Trigonal Mg2RuIn3 from first principles

This crystal was derived from Mg2RuGa3 (R-3m) by replacing Ga by In.

We optimised the atoms and lattice with plane-wave r2SCAN in our DFT code, keeping the symmetry. For comparison we relaxed it with the hybrid HSE06 (our DFT code), PBEsol (our DFT code) and the machine-learned potential SevenNet-0.

Computing times, on virtual CPUs of a shared AMD EPYC server
Method | k-points | One run
r2SCAN (our DFT code) | 9×9×9 | 44 s on 1 CPU
r2SCAN (VASP) | 9×9×9 | not given
PBEsol (our DFT code) | 9×9×9 | 31 s on 1 CPU
r2SCAN+rVV10 (VASP) | 9×9×9 | not given
OFR2 (VASP) | 9×9×9 | not given
HSE06 (our DFT code) | 7×7×7 | 32 s on 6 CPUs
HISS (our DFT code) | 7×7×7 | 34 s on 6 CPUs
SevenNet-0 | n/a | under 1 s on 1 CPU
PBEsol+DMFT (w2dynamics) | 8×8×8 | not given
One run is the wall time to compute the 6-atom cell from scratch, at fixed geometry with those k-points, plus any analysis of its bands, orbitals and charges, which differs between methods. DMFT's k-points and times are for primitive cells, which can have fewer atoms, and one run covers its bands and all the iterations of its loop.

A machine-learned potential finds that this structure, once disturbed, distorts and gains at least 75 meV per atom. HSE06 tends to make a metal's bands too wide and its moments too large, so a GGA is often nearer to measurement. The density of states is a broadened average over interpolated bands, and can be 20% or more from the value at the Fermi level itself.

The crystal is trigonal (R-3m). Its primitive cell in extended XYZ format, in Å:
6
Lattice="0 3.3482 4.3219 -2.8996 -1.6741 4.3219 2.8996 -1.6741 4.3219" pbc="T T T"
Mg 0 0 4.814
Mg 0 0 8.152
In 1.45 -0.837 2.161
In 0 1.674 2.161
In -1.45 -0.837 2.161
Ru 0 0 0

At 0 K, r2SCAN finds it unstable, with imaginary vibration at the zone centre (down to 46i cm⁻¹).

Property | Method and value
Formation energy (eV/atom) | r2SCAN gives −0.047, HSE06 gives −0.064, PBEsol gives −0.011, SevenNet-0 gives −0.066
Volume per atom (Å³) | r2SCAN gives 20.98, HSE06 gives 20.98, PBEsol gives 20.71, SevenNet-0 gives 21.36
Bulk modulus (GPa) | HSE06 gives 79, PBEsol gives 80
Density of states within 0.4 eV of E_F (states/eV per atom) | r2SCAN gives 0.40, HSE06 gives 0.33, PBEsol gives 0.42
Shear modulus (GPa) | HSE06 gives 35, PBEsol gives 37
Debye temperature from elasticity (K) | HSE06 gives 281, PBEsol gives 286

It has no band gap in r2SCAN, and the states at the Fermi level are mainly Ru d and In p. It has none in HSE06 or HISS either. Dynamical mean-field theory (PBEsol+DMFT in w2dynamics; U = 4.7 eV and J = 0.62 eV on Ru d) describes the paramagnet at 600 K. Such results depend on U and J. The paramagnet is a Fermi liquid. It has a mass enhancement of 1.1 and no large unscreened d moment.